Relaxed structures: NbRu2Al

Shear strain was applied to NbRu2Al between [110] and [001]. The strain is the decrease of the right angle between them, in hundredths of a radian. Only the atoms relaxed in the strained cells.

NbRu2Al (P4/mmm), relaxed in LDA (VASP):
{"group": "P4/mmm", "cell": {"a": 3.062, "c": 6.024}, "sites": [["Al", "1a", 0, 0, 0], ["Nb", "1b", 0, 0, 0.5], ["Ru", "2h", 0.5, 0.5, 0.2435]]}

NbRu2Al (P4/mmm), relaxed in revPBE (SIESTA):
{"group": "P4/mmm", "cell": {"a": 3.13, "c": 6.136}, "sites": [["Al", "1a", 0, 0, 0], ["Nb", "1b", 0, 0, 0.5], ["Ru", "2h", 0.5, 0.5, 0.2443]]}

NbRu2Al (P4/mmm), +2.25% shear strain between [110] and [001], relaxed in LDA (VASP):
{"group": "C2/m", "cell": {"a": 4.33, "b": 4.33, "c": 6.024, "beta": 91.29}, "sites": [["Al", "2a", 0, 0, 0], ["Nb", "2c", 0, 0, 0.5], ["Ru", "4i", 0, 0.5, 0.2435]]}

NbRu2Al (P4/mmm), +2.25% shear strain between [110] and [001], relaxed in revPBE (SIESTA):
{"group": "C2/m", "cell": {"a": 4.427, "b": 4.426, "c": 6.136, "beta": 91.29}, "sites": [["Al", "2a", 0, 0, 0], ["Nb", "2c", 0, 0, 0.5], ["Ru", "4i", 0.0001, 0.5, 0.2443]]}

NbRu2Al (P4/mmm), +4.5% shear strain between [110] and [001], relaxed in LDA (VASP):
{"group": "C2/m", "cell": {"a": 4.331, "b": 4.33, "c": 6.026, "beta": 92.58}, "sites": [["Al", "2a", 0, 0, 0], ["Nb", "2c", 0, 0, 0.5], ["Ru", "4i", 0.0001, 0.5, 0.2434]]}

NbRu2Al (P4/mmm), +4.5% shear strain between [110] and [001], relaxed in revPBE (SIESTA):
{"group": "C2/m", "cell": {"a": 4.427, "b": 4.426, "c": 6.137, "beta": 92.58}, "sites": [["Al", "2a", 0, 0, 0], ["Nb", "2c", 0, 0, 0.5], ["Ru", "4i", 0.0002, 0.5, 0.2442]]}

NbRu2Al (P4/mmm), +6.75% shear strain between [110] and [001], relaxed in LDA (VASP):
{"group": "C2/m", "cell": {"a": 4.332, "b": 4.33, "c": 6.027, "beta": 93.87}, "sites": [["Al", "2a", 0, 0, 0], ["Nb", "2c", 0, 0, 0.5], ["Ru", "4i", 0, 0.5, 0.2432]]}

NbRu2Al (P4/mmm), +6.75% shear strain between [110] and [001], relaxed in r2SCAN (GPAW):
{"group": "C2/m", "cell": {"a": 4.391, "b": 4.389, "c": 6.083, "beta": 93.87}, "sites": [["Al", "2a", 0, 0, 0], ["Nb", "2c", 0, 0, 0.5], ["Ru", "4i", 0.0002, 0.5, 0.2447]]}

NbRu2Al (P4/mmm), +6.75% shear strain between [110] and [001], relaxed in revPBE (SIESTA):
{"group": "C2/m", "cell": {"a": 4.429, "b": 4.426, "c": 6.139, "beta": 93.87}, "sites": [["Al", "2a", 0, 0, 0], ["Nb", "2c", 0, 0, 0.5], ["Ru", "4i", 0.0003, 0.5, 0.244]]}
